Relaxed structures: Mg4Pd5Au4

In Mg4Pd5Au4, one Pd atom in 10 (next to 3 Au, 5 Mg and 4 Pd) was replaced by Fe, Zn or In. All runs used one cell of 26 atoms, in which the atoms and the lattice relaxed.

Mg4Pd5Au4 (P-1), relaxed in r2SCAN:
{"group": "P-1", "cell": {"a": 4.056, "b": 7.472, "c": 7.478, "alpha": 85.67, "beta": 74.27, "gamma": 74.31}, "sites": [["Au", "2i", 0.0899, 0.5291, 0.2909], ["Au", "2i", 0.3805, 0.7093, 0.5294], ["Mg", "2i", 0.1357, 0.0886, 0.6402], ["Mg", "2i", 0.2243, 0.6403, 0.9115], ["Pd", "1a", 0, 0, 0], ["Pd", "2i", 0.3113, 0.1371, 0.2403], ["Pd", "2i", 0.4483, 0.2406, 0.8626]]}

Mg4Pd5Au4 (P-1), relaxed in PBEsol:
{"group": "P-1", "cell": {"a": 4.023, "b": 7.431, "c": 7.436, "alpha": 85.71, "beta": 74.33, "gamma": 74.33}, "sites": [["Au", "2i", 0.0881, 0.5298, 0.2939], ["Au", "2i", 0.3816, 0.7063, 0.53], ["Mg", "2i", 0.1368, 0.0877, 0.6389], ["Mg", "2i", 0.2245, 0.639, 0.9124], ["Pd", "1a", 0, 0, 0], ["Pd", "2i", 0.3113, 0.1385, 0.2389], ["Pd", "2i", 0.4496, 0.2392, 0.8613]]}

Fe substituting for Pd (next to 3 Au, 5 Mg and 4 Pd) in Mg4Pd5Au4 (P-1), 1 in 10, spin-polarized, relaxed in r2SCAN:
26
Lattice="-5.1617 5.0194 2.0485 5.1351 4.9945 2.045 0.0027 -0.012 -8.1574" pbc="T T T"
Pd 0.502 1.864 -6.097
Mg 2.723 3.653 -6.052
Au -1.225 4.121 -6.111
Au -0.96 6.338 -4.172
Mg -1.364 2.206 -4.062
Au 0.857 3.847 -4.079
Pd -3.185 4.52 -4.066
Pd 3.191 5.491 -4.072
Pd -0.046 9.909 -4.067
Mg 1.482 7.732 -3.977
Pd 0.498 1.84 -2.052
Mg 2.753 3.626 -2.09
Au -1.217 4.136 -2.031
Au 1.209 5.874 -2.02
Mg -2.86 6.351 -2.019
Pd -0.544 8.097 -2.021
Mg 1.475 7.741 -0.082
Mg -1.375 2.224 -0.006
Au 0.886 3.81 0.011
Pd -3.211 4.42 0.007
Pd 3.205 5.376 0.014
Pd -0.029 9.917 0.023
Au -0.956 6.296 0.092
Au 1.216 6.044 2.035
Mg -2.943 6.348 2.036
Fe -0.418 8.251 2.04

Fe substituting for Pd (next to 3 Au, 5 Mg and 4 Pd) in Mg4Pd5Au4 (P-1), 1 in 10, spin-polarized, relaxed in PBEsol:
26
Lattice="-5.1225 4.9994 2.0177 5.1006 4.9779 2.0173 0.0003 -0.0004 -8.069" pbc="T T T"
Au -1.215 4.13 -6.053
Pd 0.482 1.867 -6.04
Mg 2.723 3.624 -6.011
Au -0.921 6.289 -4.123
Mg -1.37 2.21 -4.022
Au 0.843 3.846 -4.045
Pd -3.169 4.519 -4.029
Pd 3.171 5.464 -4.036
Mg 1.473 7.711 -3.955
Pd -0.042 9.886 -4.044
Mg 2.742 3.607 -2.056
Pd 0.486 1.851 -2.027
Au -1.201 4.149 -2.017
Au 1.185 5.843 -2.009
Mg -2.838 6.349 -2.009
Pd -0.525 8.078 -2.014
Mg 1.466 7.718 -0.079
Mg -1.381 2.217 -0.012
Au 0.855 3.821 0.012
Pd -3.191 4.428 -0.005
Pd 3.179 5.363 0.005
Pd -0.029 9.896 0.013
Au -0.921 6.266 0.081
Au 1.196 5.981 2.008
Mg -2.905 6.344 2.009
Fe -0.392 8.221 2.017

Zn substituting for Pd (next to 3 Au, 5 Mg and 4 Pd) in Mg4Pd5Au4 (P-1), 1 in 10, relaxed in r2SCAN:
26
Lattice="-5.1617 5.0386 2.0299 5.1356 5.0119 2.0318 -0.0015 0.0007 -8.1253" pbc="T T T"
Pd 0.498 1.876 -6.084
Au -1.229 4.149 -6.095
Mg 2.729 3.672 -6.044
Au -0.954 6.352 -4.159
Mg -1.376 2.223 -4.053
Au 0.855 3.849 -4.066
Pd -3.194 4.54 -4.055
Pd 3.181 5.523 -4.062
Pd -0.054 9.967 -4.066
Mg 1.471 7.776 -3.981
Mg 2.757 3.653 -2.082
Pd 0.508 1.848 -2.041
Au -1.226 4.137 -2.031
Au 1.191 5.9 -2.023
Mg -2.849 6.383 -2.028
Pd -0.551 8.141 -2.029
Mg 1.46 7.771 -0.081
Mg -1.381 2.235 -0.01
Au 0.888 3.818 0.003
Pd -3.198 4.456 -0.009
Pd 3.194 5.426 0
Pd -0.032 9.979 0.003
Au -0.958 6.326 0.088
Au 1.222 6.028 2.024
Mg -2.942 6.36 2.025
Zn -0.393 8.328 2.029

Zn substituting for Pd (next to 3 Au, 5 Mg and 4 Pd) in Mg4Pd5Au4 (P-1), 1 in 10, relaxed in PBEsol:
26
Lattice="-5.1287 5.0129 2.013 5.1075 4.9919 2.0128 0.0001 0.0023 -8.0572" pbc="T T T"
Pd 0.486 1.871 -6.036
Mg 2.725 3.642 -5.997
Au -1.211 4.148 -6.045
Au -0.918 6.294 -4.108
Mg -1.378 2.22 -4.02
Au 0.84 3.841 -4.035
Pd -3.176 4.529 -4.023
Pd 3.166 5.49 -4.029
Mg 1.471 7.742 -3.954
Pd -0.046 9.932 -4.033
Mg 2.745 3.627 -2.063
Pd 0.494 1.847 -2.021
Au -1.209 4.14 -2.014
Au 1.178 5.86 -2.01
Mg -2.832 6.365 -2.012
Pd -0.531 8.108 -2.014
Mg 1.463 7.736 -0.077
Mg -1.386 2.229 -0.01
Au 0.867 3.816 0.005
Pd -3.18 4.453 -0.008
Pd 3.176 5.404 -0.002
Pd -0.027 9.941 -0.001
Au -0.922 6.274 0.072
Au 1.206 5.968 2.007
Mg -2.911 6.344 2.008
Zn -0.387 8.277 2.01

In substituting for Pd (next to 3 Au, 5 Mg and 4 Pd) in Mg4Pd5Au4 (P-1), 1 in 10, relaxed in r2SCAN:
26
Lattice="-5.2099 5.0602 2.044 5.1676 5.0181 2.0436 0.0003 0.0022 -8.1806" pbc="T T T"
Pd 0.502 1.893 -6.127
Au -1.23 4.172 -6.137
Mg 2.717 3.675 -6.033
Mg -1.376 2.238 -4.085
Au 0.836 3.86 -4.094
Pd -3.22 4.567 -4.088
Pd 3.196 5.549 -4.083
Au -0.975 6.326 -4.125
Mg 1.506 7.797 -3.974
Pd -0.074 10.026 -4.046
Mg 2.732 3.665 -2.153
Pd 0.503 1.846 -2.054
Au -1.233 4.144 -2.047
Au 1.186 5.914 -2.043
Mg -2.898 6.391 -2.039
Pd -0.562 8.17 -2.044
Mg 1.496 7.79 -0.12
Mg -1.388 2.262 -0.005
Au 0.911 3.813 0.002
Pd -3.193 4.487 -0.007
Pd 3.174 5.491 -0.009
Au -0.976 6.307 0.029
Pd -0.045 10.029 -0.048
Au 1.258 6.018 2.044
Mg -2.978 6.364 2.034
In -0.454 8.33 2.04

In substituting for Pd (next to 3 Au, 5 Mg and 4 Pd) in Mg4Pd5Au4 (P-1), 1 in 10, relaxed in PBEsol:
26
Lattice="-5.1712 5.0403 2.0265 5.1355 5.0051 2.025 0.0012 0.0017 -8.1071" pbc="T T T"
Pd 0.489 1.889 -6.074
Au -1.211 4.176 -6.083
Mg 2.709 3.65 -5.981
Au 0.821 3.854 -4.057
Pd -3.196 4.562 -4.051
Au -0.936 6.284 -4.08
Mg -1.376 2.235 -4.048
Pd 3.178 5.521 -4.048
Pd -0.065 9.999 -4.01
Mg 1.506 7.771 -3.942
Mg 2.72 3.643 -2.13
Pd 0.488 1.845 -2.033
Au -1.215 4.148 -2.026
Au 1.175 5.88 -2.026
Mg -2.873 6.381 -2.021
Pd -0.54 8.144 -2.025
Mg 1.497 7.765 -0.114
Mg -1.393 2.255 -0.005
Au 0.886 3.816 0.002
Pd -3.172 4.491 -0.006
Pd 3.156 5.47 -0.007
Au -0.934 6.266 0.022
Pd -0.039 10.002 -0.046
Au 1.234 5.963 2.025
Mg -2.947 6.356 2.017
In -0.443 8.292 2.022
